Relaxed structures: Ti2N2ClBr

Sheets with different numbers of (001) layers were taken from layered Ti2N2ClBr, stacked as in the bulk. Indices refer to the conventional cell of the ordered crystal (Pmm2). Each sheet stands free in vacuum, and its atoms and in-plane lattice relaxed.

A sheet of Ti2N2ClBr (Pmm2), 1 layer, relaxed in LDA (CP2K):
6
Lattice="3.2562 0 0 0 3.8766 0 0 0 18.3305" pbc="T T F"
Cl 1.628 1.938 6.535
Ti 0 1.938 8.331
N 0 0 8.724
N 1.628 1.938 9.456
Ti 1.628 0 9.836
Br 0 0 11.799

A sheet of Ti2N2ClBr (Pmm2), 2 layers, relaxed in PBE+D3(BJ) (VASP):
12
Lattice="3.2984 0 0 0 3.9253 0 0 0 26.3364" pbc="T T F"
Cl 1.649 1.963 6.47
Ti 0 1.963 8.299
N 0 0 8.696
N 1.649 1.963 9.439
Ti 1.649 0 9.823
Br 0 0 11.815
Cl 1.649 1.963 14.527
Ti 0 1.963 16.35
N 0 0 16.745
N 1.649 1.963 17.489
Ti 1.649 0 17.873
Br 0 0 19.87

A sheet of Ti2N2ClBr (Pmm2), 2 layers, relaxed in LDA (CP2K):
12
Lattice="3.2572 0 0 0 3.8781 0 0 0 26.3364" pbc="T T F"
Cl 1.629 1.939 6.623
Ti 0 1.939 8.419
N 0 0 8.811
N 1.629 1.939 9.543
Ti 1.629 0 9.922
Br 0 0 11.886
Cl 1.629 1.939 14.455
Ti 0 1.939 16.251
N 0 0 16.642
N 1.629 1.939 17.374
Ti 1.629 0 17.754
Br 0 0 19.717

A sheet of Ti2N2ClBr (Pmm2), 3 layers, relaxed in LDA (CP2K):
18
Lattice="3.2573 0 0 0 3.8792 0 0 0 34.3423" pbc="T T F"
Cl 1.629 1.94 6.712
Ti 0 1.94 8.507
N 0 0 8.898
N 1.629 1.94 9.631
Ti 1.629 0 10.011
Br 0 0 11.973
Cl 1.629 1.94 14.545
Ti 0 1.94 16.343
N 0 0 16.731
N 1.629 1.94 17.466
Ti 1.629 0 17.845
Br 0 0 19.807
Cl 1.629 1.94 22.37
Ti 0 1.94 24.167
N 0 0 24.556
N 1.629 1.94 25.289
Ti 1.629 0 25.668
Br 0 0 27.631
